Relaxed structures: LuFe2O4

In LuFe2O4, every Lu atom was replaced by Dy or Yb. Each began in the structure of LuFe2O4, and the atoms and the lattice relaxed within its symmetry.

LuFe2O4 (R-3m), spin-polarized, unstable to distortion according to a learned potential, relaxed in PBEsol (our DFT code):
{"group": "R-3m", "cell": {"a": 3.428, "c": 24.689}, "sites": [["Fe", "6c", 0, 0, 0.2871], ["Lu", "3b", 0, 0, 0.5], ["O", "6c", 0, 0, 0.208], ["O", "6c", 0, 0, 0.3735]]}

LuFe2O4 (R-3m), spin-polarized, unstable to distortion according to a learned potential, relaxed in rev-vdW-DF2 (VASP):
{"group": "R-3m", "cell": {"a": 3.448, "c": 24.968}, "sites": [["Fe", "6c", 0, 0, 0.2869], ["Lu", "3b", 0, 0, 0.5], ["O", "6c", 0, 0, 0.2079], ["O", "6c", 0, 0, 0.3733]]}

LuFe2O4 (R-3m), spin-polarized, unstable to distortion according to a learned potential, relaxed in SOGGA11 (VASP):
{"group": "R-3m", "cell": {"a": 3.497, "c": 24.907}, "sites": [["Fe", "6c", 0, 0, 0.2886], ["Lu", "3b", 0, 0, 0.5], ["O", "6c", 0, 0, 0.2087], ["O", "6c", 0, 0, 0.3738]]}

LuFe2O4 (R-3m), spin-polarized, unstable to distortion according to a learned potential, relaxed in r2SCAN (VASP):
{"group": "R-3m", "cell": {"a": 3.444, "c": 24.876}, "sites": [["Fe", "6c", 0, 0, 0.2872], ["Lu", "3b", 0, 0, 0.5], ["O", "6c", 0, 0, 0.2082], ["O", "6c", 0, 0, 0.3729]]}

YbFe2O4 (R-3m), spin-polarized, unstable to distortion according to a learned potential, relaxed in PBEsol (our DFT code) (doubtful):
{"group": "R-3m", "cell": {"a": 3.454, "c": 24.138}, "sites": [["Fe", "6c", 0, 0, 0.2871], ["O", "6c", 0, 0, 0.2106], ["O", "6c", 0, 0, 0.3712], ["Yb", "3b", 0, 0, 0.5]]}

YbFe2O4 (R-3m), spin-polarized, unstable to distortion according to a learned potential, relaxed in rev-vdW-DF2 (VASP):
{"group": "R-3m", "cell": {"a": 3.45, "c": 24.412}, "sites": [["Fe", "6c", 0, 0, 0.2853], ["O", "6c", 0, 0, 0.2127], ["O", "6c", 0, 0, 0.369], ["Yb", "3b", 0, 0, 0.5]]}

YbFe2O4 (R-3m), spin-polarized, unstable to distortion according to a learned potential, relaxed in SOGGA11 (VASP):
{"group": "R-3m", "cell": {"a": 3.528, "c": 23.996}, "sites": [["Fe", "6c", 0, 0, 0.2869], ["O", "6c", 0, 0, 0.2133], ["O", "6c", 0, 0, 0.3698], ["Yb", "3b", 0, 0, 0.5]]}

YbFe2O4 (R-3m), spin-polarized, unstable to distortion according to a learned potential, relaxed in r2SCAN (VASP) (doubtful):
{"group": "R-3m", "cell": {"a": 3.408, "c": 25.457}, "sites": [["Fe", "6c", 0, 0, 0.2826], ["O", "6c", 0, 0, 0.212], ["O", "6c", 0, 0, 0.3695], ["Yb", "3b", 0, 0, 0.5]]}
